Relaxed structures: BN

In BN, one B atom in 18 (site 1 of 2) was replaced by Be, Si or Sn. All runs used one cell of 36 atoms, in which the atoms and the lattice relaxed.

Be substituting for B (site 1 of 2) in BN (P-6m2), 1 in 18, spin-polarized, relaxed in rev-vdW-DF2 (VASP):
{"group": "R3m", "cell": {"a": 7.578, "c": 19.354}, "sites": [["B", "3a", 0, 0, 0.3328], ["B", "3a", 0, 0, 0.666], ["B", "9b", 0.111, 0.5555, 0.5004], ["B", "9b", 0.1111, 0.2222, 0.1666], ["B", "9b", 0.1111, 0.5555, 0.1669], ["B", "18c", 0.0023, 0.3355, 0.9998], ["Be", "3a", 0, 0, 0.001], ["N", "9b", 0.0977, 0.5489, 0.6669], ["N", "9b", 0.111, 0.2219, 0.3328], ["N", "9b", 0.111, 0.2221, 0.6663], ["N", "9b", 0.2222, 0.1111, 0.5002], ["N", "9b", 0.2222, 0.1111, 0.1668], ["N", "9b", 0.2222, 0.4444, 0.5003]]}

Si substituting for B (site 1 of 2) in BN (P-6m2), 1 in 18, spin-polarized, relaxed in rev-vdW-DF2 (VASP):
{"group": "R3m", "cell": {"a": 7.58, "c": 20.439}, "sites": [["B", "3a", 0, 0, 0.3229], ["B", "3a", 0, 0, 0.6633], ["B", "9b", 0.1109, 0.5555, 0.8374], ["B", "9b", 0.1109, 0.2219, 0.8366], ["B", "9b", 0.1111, 0.5555, 0.1686], ["B", "18c", 0.0009, 0.3375, 0.9947], ["N", "9b", 0.0948, 0.5474, 0.6665], ["N", "9b", 0.1109, 0.2219, 0.3228], ["N", "9b", 0.111, 0.2221, 0.6635], ["N", "9b", 0.222, 0.444, 0.8381], ["N", "9b", 0.2222, 0.4444, 0.5024], ["N", "9b", 0.2222, 0.4444, 0.1686], ["Si", "3a", 0, 0, 0.0326]]}

Sn substituting for B (site 1 of 2) in BN (P-6m2), 1 in 18, spin-polarized, relaxed in rev-vdW-DF2 (VASP):
{"group": "R3m", "cell": {"a": 7.584, "c": 22.643}, "sites": [["B", "3a", 0, 0, 0.3092], ["B", "3a", 0, 0, 0.6555], ["B", "9b", 0.1102, 0.5551, 0.8444], ["B", "9b", 0.1108, 0.2215, 0.8432], ["B", "9b", 0.1111, 0.2222, 0.5089], ["B", "18c", 0.0021, 0.3388, 0.987], ["N", "9b", 0.0843, 0.5421, 0.6642], ["N", "9b", 0.1106, 0.5553, 0.9758], ["N", "9b", 0.1111, 0.2222, 0.6563], ["N", "9b", 0.2221, 0.4441, 0.8438], ["N", "9b", 0.2221, 0.111, 0.5087], ["N", "9b", 0.2222, 0.4444, 0.5092], ["Sn", "3a", 0, 0, 0.0497]]}
